Crystal record: CoCu3Al8 (C222)

CoCu3Al8 was built from RuCu3Al8 (C222; itself made from Al2Cu by substitution) by replacing Ru by Co.

Structure relaxed by r2SCAN in the program VASP. Relaxed separately: PBEsol (VASP) and the machine-learned potential MACE-MPA-0.

Computing times, on virtual CPUs of a shared Intel Xeon server
Method | k-points | One run
r2SCAN (VASP) | 7×7×4 | 3 min on 6 CPUs
PBEsol (VASP) | 7×7×4 | 4.2 min on 1 CPU
LAK (VASP) | 7×7×4 | 15 min on 2 CPUs
MACE-MPA-0 | n/a | under 1 s on 1 CPU
One run is the wall time to compute the 12-atom cell from scratch, at fixed geometry with those k-points, plus any analysis of its bands, orbitals and charges, which differs between methods.

In a related crystal, the density of states within 0.4 eV of E_F still moved on a denser k-mesh. The properties listed below are for a state with no moment on Co. The density of states is a broadened average over interpolated bands, and can be 20% or more from the value at the Fermi level itself.

{"space_group": "C222 (No. 21)", "abc_angstrom": [4.749, 8.376, 8.494], "angles": [90, 90, 90], "sites": [["Al", "8l", 0.261, 0.0878, 0.2424], ["Al", "4k", 0.25, 0.25, 0.5948], ["Al", "4k", 0.25, 0.75, 0.084], ["Cu", "2a", 0, 0, 0], ["Cu", "2d", 0, 0, 0.5], ["Cu", "2c", 0, 0.5, 0.5], ["Co", "2b", 0, 0.5, 0]]}

Formation energy (eV/atom): r2SCAN gives −0.213, PBEsol gives −0.244, MACE-MPA-0 gives −0.238
Volume per atom (Å³): r2SCAN gives 14.08, PBEsol gives 14.16, MACE-MPA-0 gives 14.56
Bulk modulus (GPa): MACE-MPA-0 gives 111
Density of states within 0.4 eV of E_F (states/eV per atom): r2SCAN gives 0.35, PBEsol gives 0.39

It has no band gap in r2SCAN.

At 0 K, MACE-MPA-0 finds no imaginary vibration in a supercell of 48 atoms.